Monoclinic PtAg2Au2 from first principles

PtAg2Au2 was derived from PtAg4 (I4/m) by replacing 50% of the Ag by Cd in an ordered pattern, then replacing Cd by Au.

Our DFT code relaxed the cell in r2SCAN, with our DFT code's soft PAW datasets, plane waves to 500 eV, Gaussian smearing of 0.1 eV. A copy was also relaxed with PBEsol (our DFT code), the machine-learned potential PET-OMAD-S and the hybrid HSEsol (our DFT code).

Computing times, on virtual CPUs of a shared AMD EPYC server
Method | k-points | One run
r2SCAN (our DFT code) | 11×11×11 | 3.8 min on 1 CPU
r2SCAN (VASP) | 11×11×11 | not given
PBEsol (our DFT code) | 11×11×11 | 2.2 min on 1 CPU
v2-sregTM (VASP) | 11×11×11 | not given
HSE06 (our DFT code) | 9×9×9 | 73 s on 8 CPUs
HSEsol (our DFT code) | 9×9×9 | 65 s on 8 CPUs
PET-OMAD-S | n/a | under 1 s on 1 CPU
One run is the wall time to compute the 5-atom cell from scratch, at fixed geometry with those k-points, plus any analysis of its bands, orbitals and charges, which differs between methods.

HSEsol tends to make a metal's bands too wide and its moments too large, so a GGA is often nearer to measurement. HSEsol is HSE06's screened hybrid on PBEsol in place of PBE. The density of states is a broadened average over interpolated bands, and can be 20% or more from the value at the Fermi level itself.

Monoclinic, Cm (No. 8), with a = 9.065 Å, b = 4.097 Å, c = 6.402 Å, β = 134.8°
Ag 2a (0.399, 0, 0.198), 2a (0.799, 0, 0.400)
Au 2a (0.603, 0, 0.805), 2a (0.202, 0, 0.599)
Pt 2a (0.998, 0, 0.998)

At 0 K, PET-OMAD-S finds no imaginary vibration in a supercell of 40 atoms.

Method | Formation energy (eV/atom) | Volume per atom (Å³) | Bulk modulus (GPa) | Density of states at E_F (states/eV per atom)
r2SCAN | −0.036 | 16.88 | n/a | 0.29
PBEsol | −0.011 | 16.37 | n/a | 0.31
PET-OMAD-S | 0.003 | 16.32 | 157 | n/a
HSEsol | n/a | 16.37 | n/a | 0.25

It has no band gap in r2SCAN. It has none in HSE06 or HSEsol either.